Y2GeMoS8 (I-4m2)

The starting structure is that of YPO4 (I4_1/amd), with P replaced by equal parts of Ge and Mo and O replaced by S in one ordered arrangement.

Method
PBEsol: plane-wave DFT (Quantum ESPRESSO), gave the structure
B3LYP: hybrid DFT (VASP), at the PBEsol geometry
PET-OMat-S: machine-learned potential, relaxed for itself

Computing times, on virtual CPUs of a shared server
Method | k-points | One run
PBEsol (Quantum ESPRESSO) | 4×4×4 | 1.8 min on 6 CPUs
GLLB-SC (GPAW) | 4×4×4 | not given
B3LYP (VASP) | 2×2×2 | not given
PET-OMat-S | n/a | under 1 s on 1 CPU
One run is the wall time to compute the 12-atom cell from scratch, at fixed geometry with those k-points, plus any analysis of its bands, orbitals and charges, which differs between methods.

A machine-learned potential finds that this structure, once disturbed, distorts and gains at least 14 meV per atom. The B3LYP k-mesh misses a band edge, which was reached by a step of 0.25 eV along the PBEsol bands. The formation energy's elemental references include the S8 molecule.

Structure
The crystal is tetragonal (I-4m2). Its primitive cell in fractional coordinates:
a, b, c = 7.286, 7.286, 7.286 Å; α, β, γ = 104.68°, 104.68°, 119.54°
S 0.1248 0.3157 0.8091
S 0.0474 0.7334 0.686
S 0.0474 0.3614 0.314
S 0.5066 0.3157 0.1909
S 0.6843 0.4934 0.8091
S 0.6386 0.9526 0.686
S 0.2666 0.9526 0.314
S 0.6843 0.8752 0.1909
Ge 0.25 0.75 0.5
Y 0 0 0
Y 0.75 0.25 0.5
Mo 0.5 0.5 0

Ge has 4 S at 2.23 Å.

Stability
At 0 K, PET-OMat-S finds it unstable, with imaginary vibration at the zone centre (down to 48i cm⁻¹).

Properties
Method | Band gap (eV) | Formation energy (eV/atom) | Volume per atom (Å³) | Bulk modulus (GPa)
PBEsol | 0.71 | −1.030 | 24.23 | n/a
B3LYP | 1.94 | n/a | n/a | n/a
PET-OMat-S | n/a | −1.010 | 25.29 | 49

In PBEsol the gap is indirect; the valence edge is mainly S p.